Relaxed structures: Al2NP

Biaxial strain was applied to Al2NP in the (0001) plane. Positive strain is tensile. Indices refer to the conventional cell of the ordered crystal (R3m). The atoms and the rest of the lattice relaxed, so that the only stress is the imposed one.

Al2NP (R3m), -3% biaxial strain in the (0001) plane, relaxed in PBEsol (VASP):
{"group": "R3m", "cell": {"a": 3.342, "c": 17.773}, "sites": [["Al", "3a", 0, 0, 0.5124], ["Al", "3a", 0, 0, 0.9821], ["N", "3a", 0, 0, 0.8753], ["P", "3a", 0, 0, 0.3802]]}

Al2NP (R3m), -1.5% biaxial strain in the (0001) plane, relaxed in PBEsol (VASP):
{"group": "R3m", "cell": {"a": 3.394, "c": 17.576}, "sites": [["Al", "3a", 0, 0, 0.5123], ["Al", "3a", 0, 0, 0.9835], ["N", "3a", 0, 0, 0.8753], ["P", "3a", 0, 0, 0.3789]]}

Al2NP (R3m), +1.5% biaxial strain in the (0001) plane, relaxed in PBEsol (VASP):
{"group": "R3m", "cell": {"a": 3.497, "c": 17.304}, "sites": [["Al", "3a", 0, 0, 0.015], ["Al", "3a", 0, 0, 0.4874], ["N", "3a", 0, 0, 0.1248], ["P", "3a", 0, 0, 0.6228]]}

Al2NP (R3m), +3% biaxial strain in the (0001) plane, relaxed in PBEsol (VASP):
{"group": "R3m", "cell": {"a": 3.549, "c": 17.195}, "sites": [["Al", "3a", 0, 0, 0.5129], ["Al", "3a", 0, 0, 0.9856], ["N", "3a", 0, 0, 0.8751], ["P", "3a", 0, 0, 0.3764]]}

Al2NP (R3m), +3% biaxial strain in the (0001) plane, other dimensions held, relaxed in PBEsol (VASP):
{"group": "R3m", "cell": {"a": 3.549, "c": 17.441}, "sites": [["Al", "3a", 0, 0, 0.5124], ["Al", "3a", 0, 0, 0.9853], ["N", "3a", 0, 0, 0.8757], ["P", "3a", 0, 0, 0.3766]]}
